Trigonal K2Ni3MnF12 from first principles

The starting structure is that of Cs2Cu3SnF12 (R-3m), with Cu replaced by Ni, Sn replaced by Mn, and Cs replaced by K.

Method
VASP relaxed the atoms and the lattice in PBE+U, with PBE PAW potentials (F, K_sv, Mn_pv, Ni_pv), a 520 eV cutoff, Gaussian smearing of 0.05 eV, U = 3.9 eV on Mn d, U = 6.2 eV on Ni d and 4×4×4 k-points along the computed cell's own vectors. r2SCAN was run once at that geometry, with no U, from the same starting spins. The spins are collinear and spin–orbit coupling is left out, so no moment has an orbital part. An atom's moment is the part within a sphere round it, so the atoms' moments needn't add up to the cell's. In a test, such moments on V to Ni lay typically 0.2 to 0.4 μB from measured ordered moments. In a test, a search of spin orders like the one below ended with antiparallel spins for three in four known antiferromagnets, and with parallel ones for seven in eight ferromagnets.

Computing times, on virtual CPUs of a shared server
Method | k-points | Work | Runs | Total CPU time
PBE+U (VASP) | 4×4×4 | 1 cell of 18 atoms, relaxed | 8 | 4.9 h
r2SCAN (VASP) | 4×4×4 | 1 cell of 18 atoms, fixed geometry | 1 | 68 min
A total includes any relaxation, mostly from another method's geometry, and further runs for band edges, spin states, other properties or references, whose cells and meshes can differ.

The PBE+U formation energy is against the pure elements, each relaxed by the same method but with no U on Mn or Ni. It includes the fitted corrections of Wang et al. (2021) that the Materials Project uses: −0.462 eV for each F, −1.668 eV for each Mn and −2.541 eV for each Ni. In a test on known compounds, such values lay typically 0.05 eV per atom from measured enthalpies, and over 0.18 in one case of ten. It doesn't show whether the crystal is stable against other compounds.

Structure
The crystal is trigonal, R-3m (No. 166, hexagonal axes), with a = 7.192 Å, c = 18.291 Å. These and the sites are of the conventional cell, and the computed one has 18 atoms.

Element | Site | Position | Spin moment in PBE+U (μB) | Spin moment in r2SCAN (μB)
F | 18h | 0.3955, 0.1977, 0.0293 | 0.04 | 0.07
F | 18h | 0.0885, 0.5442, 0.1102 | 0.01 | 0.04
K | 6c | 0, 0, 0.1016 | 0.00 | 0.00
Mn | 3b | 0, 0, 1/2 | 3.08 | 2.96
Ni | 9e | 0, 1/2, 0 | 1.84 | 1.74

Results
Property | Method and value
Net spin moment of the 18-atom cell | PBE+U gives 9.00 μB, r2SCAN gives 9.00 μB
Formation energy | PBE+U gives −2.574 eV/atom
Volume | PBE+U gives 15.17 Å³ per atom

In PBE+U the state given has parallel spins, and a gap at the computed k-points. Its spins started with sizes of 5 μB on Mn and 3 μB on Ni. The crystal was first relaxed from a start with parallel spins, and two other patterns of signs were then tried at that geometry. The first state is the one given. The nearest other had antiparallel spins that don't cancel, with a net moment of 1.00 μB for this cell, and lay 8 meV per atom of Mn or Ni above it. So small a difference leaves the true order open. The relaxation kept the symmetry of the atoms and their starting spins. Any distortions of under 0.02 Å were then averaged out.